Relaxed structures: MgZn4Se4Te

In MgZn4Se4Te, every Mg atom was replaced by Be or Ca. Each began in the structure of MgZn4Se4Te, and the atoms and the lattice relaxed within its symmetry.

MgZn4Se4Te (Imm2), relaxed in mBEEF (VASP):
{"group": "Imm2", "cell": {"a": 4.148, "b": 4.152, "c": 28.974}, "sites": [["Mg", "2a", 0, 0, 0.2031], ["Se", "2b", 0, 0.5, 0.2546], ["Se", "2b", 0, 0.5, 0.4455], ["Se", "2b", 0, 0.5, 0.6513], ["Se", "2b", 0, 0.5, 0.85], ["Te", "2b", 0, 0.5, 0.0485], ["Zn", "2a", 0, 0, 0.3975], ["Zn", "2a", 0, 0, 0.6033], ["Zn", "2a", 0, 0, 0.8024], ["Zn", "2a", 0, 0, 0.9939]]}

MgZn4Se4Te (Imm2), relaxed in WC (SIESTA):
{"group": "Imm2", "cell": {"a": 4.135, "b": 4.136, "c": 29.034}, "sites": [["Mg", "2a", 0, 0, 0.7965], ["Se", "2b", 0, 0.5, 0.0552], ["Se", "2b", 0, 0.5, 0.2438], ["Se", "2b", 0, 0.5, 0.6494], ["Se", "2b", 0, 0.5, 0.8493], ["Te", "2b", 0, 0.5, 0.4523], ["Zn", "2a", 0, 0, 0.0078], ["Zn", "2a", 0, 0, 0.1966], ["Zn", "2a", 0, 0, 0.3968], ["Zn", "2a", 0, 0, 0.6024]]}

BeZn4Se4Te (Imm2), relaxed in PBEsol (our DFT code):
{"group": "Imm2", "cell": {"a": 3.973, "b": 3.973, "c": 28.18}, "sites": [["Be", "2a", 0, 0, 0.7968], ["Se", "2b", 0, 0.5, 0.0548], ["Se", "2b", 0, 0.5, 0.2558], ["Se", "2b", 0, 0.5, 0.6551], ["Se", "2b", 0, 0.5, 0.8378], ["Te", "2b", 0, 0.5, 0.4465], ["Zn", "2a", 0, 0, 0.0046], ["Zn", "2a", 0, 0, 0.2053], ["Zn", "2a", 0, 0, 0.3884], ["Zn", "2a", 0, 0, 0.605]]}

CaZn4Se4Te (Imm2), relaxed in PBEsol (our DFT code):
{"group": "Imm2", "cell": {"a": 4.131, "b": 4.135, "c": 29.919}, "sites": [["Ca", "2b", 0, 0.5, 0.7968], ["Se", "2a", 0, 0, 0.0547], ["Se", "2a", 0, 0, 0.2346], ["Se", "2a", 0, 0, 0.6445], ["Se", "2a", 0, 0, 0.8591], ["Te", "2a", 0, 0, 0.457], ["Zn", "2b", 0, 0.5, 0.0095], ["Zn", "2b", 0, 0.5, 0.1895], ["Zn", "2b", 0, 0.5, 0.4045], ["Zn", "2b", 0, 0.5, 0.5998]]}

CaZn4Se4Te (Imm2), relaxed in WC (SIESTA):
{"group": "Imm2", "cell": {"a": 4.177, "b": 4.182, "c": 29.987}, "sites": [["Ca", "2a", 0, 0, 0.7966], ["Se", "2b", 0, 0.5, 0.0551], ["Se", "2b", 0, 0.5, 0.2352], ["Se", "2b", 0, 0.5, 0.6448], ["Se", "2b", 0, 0.5, 0.8579], ["Te", "2b", 0, 0.5, 0.4568], ["Zn", "2a", 0, 0, 0.0098], ["Zn", "2a", 0, 0, 0.1898], ["Zn", "2a", 0, 0, 0.4038], ["Zn", "2a", 0, 0, 0.6001]]}
